Relaxed structures: W2FeB2

In W2FeB2, a fraction x of the Fe atoms was replaced by Co. Every composition used one cell of 10 atoms with 2 of these sites, and the atoms and the lattice relaxed.

W2FeB2 (Immm), relaxed in r2SCAN (GPAW):
{"group": "Immm", "cell": {"a": 3.155, "b": 4.565, "c": 7.099}, "sites": [["B", "4h", 0, 0.2055, 0.5], ["Fe", "2a", 0, 0, 0], ["W", "4j", 0, 0.5, 0.2028]]}

W4FeCoB4 (C2/m), relaxed in r2SCAN (GPAW):
{"group": "C2/m", "cell": {"a": 7.755, "b": 4.557, "c": 6.323, "beta": 114.01}, "sites": [["B", "8j", 0.0003, 0.2946, 0.7501], ["Co", "2a", 0, 0, 0], ["Fe", "2c", 0, 0, 0.5], ["W", "4i", 0.2015, 0.5, 0.6002], ["W", "4i", 0.2022, 0.5, 0.1016]]}

W2CoB2 (Immm), relaxed in PBE (VASP):
{"group": "Immm", "cell": {"a": 3.188, "b": 4.568, "c": 7.107}, "sites": [["B", "4h", 0, 0.2057, 0.5], ["Co", "2a", 0, 0, 0], ["W", "4j", 0, 0.5, 0.201]]}

W2CoB2 (Immm), relaxed in r2SCAN (GPAW):
{"group": "Immm", "cell": {"a": 3.17, "b": 4.547, "c": 7.07}, "sites": [["B", "4h", 0, 0.2058, 0.5], ["Co", "2a", 0, 0, 0], ["W", "4j", 0, 0.5, 0.2009]]}
